Relaxed structures: CuSbSe

In CuSbSe, every Cu atom was replaced by Ni, Zn or Ag. Each began in the structure of CuSbSe, and the atoms and the lattice relaxed within its symmetry.

CuSbSe (Pmn21), relaxed in rev-vdW-DF2 (VASP):
{"group": "Pmn2_1", "cell": {"a": 3.86, "b": 5.249, "c": 6.354}, "sites": [["Cu", "2a", 0, 0.2178, 0.9996], ["Sb", "2a", 0, 0.4617, 0.3713], ["Se", "2a", 0, 0.0526, 0.6261]]}

CuSbSe (Pmn21), relaxed in LDA (CP2K):
{"group": "Pmn2_1", "cell": {"a": 3.811, "b": 5.169, "c": 6.241}, "sites": [["Cu", "2a", 0, 0.2166, 0.9992], ["Sb", "2a", 0, 0.4629, 0.3709], ["Se", "2a", 0, 0.0491, 0.6269]]}

NiSbSe (Pmn21), relaxed in PBEsol (our DFT code):
{"group": "Pmn2_1", "cell": {"a": 3.771, "b": 5.015, "c": 6.017}, "sites": [["Ni", "2a", 0, 0.2302, 0.9978], ["Sb", "2a", 0, 0.4703, 0.3654], ["Se", "2a", 0, 0.0344, 0.6338]]}

NiSbSe (Pmn21), relaxed in rev-vdW-DF2 (VASP):
{"group": "Pmn2_1", "cell": {"a": 3.807, "b": 5.071, "c": 6.101}, "sites": [["Ni", "2a", 0, 0.2324, 0.9979], ["Sb", "2a", 0, 0.4694, 0.3654], ["Se", "2a", 0, 0.036, 0.6337]]}

NiSbSe (Pmn21), relaxed in LDA (CP2K):
{"group": "Pmn2_1", "cell": {"a": 3.741, "b": 4.995, "c": 5.98}, "sites": [["Ni", "2a", 0, 0.2295, 0.9975], ["Sb", "2a", 0, 0.469, 0.3653], ["Se", "2a", 0, 0.0339, 0.6342]]}

ZnSbSe (Pmn21), unstable to distortion according to a learned potential, relaxed in PBEsol (our DFT code):
{"group": "Pmn2_1", "cell": {"a": 3.651, "b": 5.596, "c": 6.616}, "sites": [["Sb", "2a", 0, 0.4423, 0.3691], ["Se", "2a", 0, 0.083, 0.6207], ["Zn", "2a", 0, 0.2014, 0.0072]]}

ZnSbSe (Pmn21), unstable to distortion according to a learned potential, relaxed in rev-vdW-DF2 (VASP):
{"group": "Pmn2_1", "cell": {"a": 3.697, "b": 5.67, "c": 6.721}, "sites": [["Sb", "2a", 0, 0.4416, 0.3692], ["Se", "2a", 0, 0.084, 0.6194], ["Zn", "2a", 0, 0.202, 0.0084]]}

ZnSbSe (Pmn21), unstable to distortion according to a learned potential, relaxed in LDA (CP2K):
{"group": "Pmn2_1", "cell": {"a": 3.657, "b": 5.541, "c": 6.58}, "sites": [["Sb", "2a", 0, 0.4424, 0.3699], ["Se", "2a", 0, 0.0788, 0.6208], ["Zn", "2a", 0, 0.2036, 0.0063]]}

AgSbSe (Pmn21), relaxed in PBEsol (our DFT code):
{"group": "Pmn2_1", "cell": {"a": 4.059, "b": 5.413, "c": 6.622}, "sites": [["Ag", "2a", 0, 0.2257, 0.0013], ["Sb", "2a", 0, 0.4517, 0.3794], ["Se", "2a", 0, 0.069, 0.6164]]}

AgSbSe (Pmn21), relaxed in rev-vdW-DF2 (VASP):
{"group": "Pmn2_1", "cell": {"a": 4.038, "b": 5.495, "c": 6.783}, "sites": [["Ag", "2a", 0, 0.2267, 0.0019], ["Sb", "2a", 0, 0.4472, 0.3782], ["Se", "2a", 0, 0.0749, 0.6168]]}

AgSbSe (Pmn21), relaxed in LDA (CP2K):
{"group": "Pmn2_1", "cell": {"a": 4.051, "b": 5.373, "c": 6.601}, "sites": [["Ag", "2a", 0, 0.226, 0.0006], ["Sb", "2a", 0, 0.4509, 0.3793], ["Se", "2a", 0, 0.0659, 0.6171]]}

NiSbSe (Pmn21), held on the lattice of CuSbSe, relaxed in r2SCAN (our DFT code):
{"group": "Pmn2_1", "cell": {"a": 3.848, "b": 5.267, "c": 6.331}, "sites": [["Ni", "2a", 0, 0.2398, 0.9983], ["Sb", "2a", 0, 0.4642, 0.3707], ["Se", "2a", 0, 0.0427, 0.628]]}

NiSbSe (Pmn21), held on the lattice of CuSbSe, relaxed in PBEsol (our DFT code):
{"group": "Pmn2_1", "cell": {"a": 3.825, "b": 5.186, "c": 6.244}, "sites": [["Ni", "2a", 0, 0.2333, 0.9981], ["Sb", "2a", 0, 0.4686, 0.3675], ["Se", "2a", 0, 0.0367, 0.6314]]}

NiSbSe (Pmn21), held on the lattice of CuSbSe, relaxed in rev-vdW-DF2 (VASP):
{"group": "Pmn2_1", "cell": {"a": 3.86, "b": 5.248, "c": 6.355}, "sites": [["Ni", "2a", 0, 0.2358, 0.9984], ["Sb", "2a", 0, 0.467, 0.3679], ["Se", "2a", 0, 0.0388, 0.6307]]}

NiSbSe (Pmn21), held on the lattice of CuSbSe, relaxed in LDA (CP2K):
{"group": "Pmn2_1", "cell": {"a": 3.811, "b": 5.168, "c": 6.24}, "sites": [["Ni", "2a", 0, 0.2327, 0.9979], ["Sb", "2a", 0, 0.4677, 0.3675], ["Se", "2a", 0, 0.0353, 0.6316]]}
